Cubic TlMgLaMoO6 from first principles

TlMgLaMoO6 was built from KMgLaWO6 (F-43m) by replacing W by Mo, then replacing K by Tl.

How was it computed?
We optimised the atoms and lattice with plane-wave PBE in VASP, keeping the symmetry. We then ran the hybrid HSE06@PBE (GPAW) on the result. For comparison we relaxed it with the machine-learned potential PET-OMat-S+D3(BJ).

Computing times, on virtual CPUs of a shared server
Method | k-points | One run
PBE (VASP) | 6×6×6 | not given
HSE06@PBE (GPAW) | 3×3×3 | 2.6 min on 4 CPUs
PET-OMat-S+D3(BJ) | n/a | under 1 s on 1 CPU
One run is the wall time to compute the 10-atom cell from scratch, at fixed geometry with those k-points, plus any analysis of its bands, orbitals and charges, which differs between methods.

A machine-learned potential finds that this structure, once disturbed, distorts and gains at least 33 meV per atom. The HSE06@PBE k-mesh misses a band edge, which was reached by a step of 0.15 eV along the PBE bands. Spin-orbit coupling is left out of the properties listed below, though the crystal holds Tl. In PBE, the conduction edge lies off the points of symmetry and was only roughly located, which at times puts the electron mass 10% or more off.

Where are the atoms?
Cubic, F-43m (No. 216), with a = 8.013 Å
O 24f (0, 0, 0.259)
Mg 4a (0, 0, 0)
Tl 4d (1/4, 1/4, 3/4)
La 4c (1/4, 1/4, 1/4)
Mo 4b (0, 0, 1/2)

Mg has 6 O at 2.08 Å; Mo has 6 O at 1.93 Å.

What does the calculation predict?
Band gap (eV): PBE gives 1.15, HSE06@PBE gives 2.20
Formation energy (eV/atom): PBE gives −2.287
Volume per atom (Å³): PBE gives 12.86, PET-OMat-S+D3(BJ) gives 12.62
Harmonic-mean electron mass (m_e): PBE gives 0.979
Harmonic-mean hole mass (m_e): PBE gives 1.07

In PBE the gap is indirect; the valence edge is mainly O p and Tl s; the conduction edge is mainly Mo d.

What is known of its stability?
At 0 K, PET-OMat-S+D3(BJ) finds it unstable, with imaginary vibration at the zone centre (down to 172i cm⁻¹).